Computed properties of AgAlNF (P3m1)

The starting structure is that of ZnO (P6_3mc), with O replaced by equal parts of N and F and Zn replaced by equal parts of Ag and Al in one ordered arrangement.

PBE+D3(BJ): plane-wave DFT (GPAW), gave the structure

Computing times, on virtual CPUs of a shared server
Method | k-points | One run
PBE+D3(BJ) (GPAW) | 12×12×6 | 1.8 min on 2 CPUs
TPSS (Quantum ESPRESSO) | 12×12×6 | not given
One run is the wall time to compute the 4-atom cell from scratch, at fixed geometry with those k-points, plus any analysis of its bands, orbitals and charges, which differs between methods.

A machine-learned potential finds that this structure, once disturbed, distorts and gains at least 342 meV per atom. The density of states is a broadened average over interpolated bands, and can be 20% or more from the value at the Fermi level itself. The Fermi velocity is from interpolated bands, which at times puts it 10 to 20% too low.

The crystal is trigonal (P3m1). Its primitive cell in extended XYZ format, in Å:
4
Lattice="3.5101 0 0 -1.7551 3.0399 0 0 0 5.8383" pbc="T T T"
N 0 0 4.912
F 1.755 1.013 2.493
Al 0 0 3.124
Ag 1.755 1.013 5.588

Property | PBE+D3(BJ)
Formation energy (eV/atom) | −0.187
Volume per atom (Å³) | 15.57
Density of states at E_F (states/eV per atom) | 0.47
Mean Fermi velocity (10⁵ m/s) | 3.2

It has no band gap in PBE+D3(BJ), and the states at the Fermi level are mainly Ag d and N p.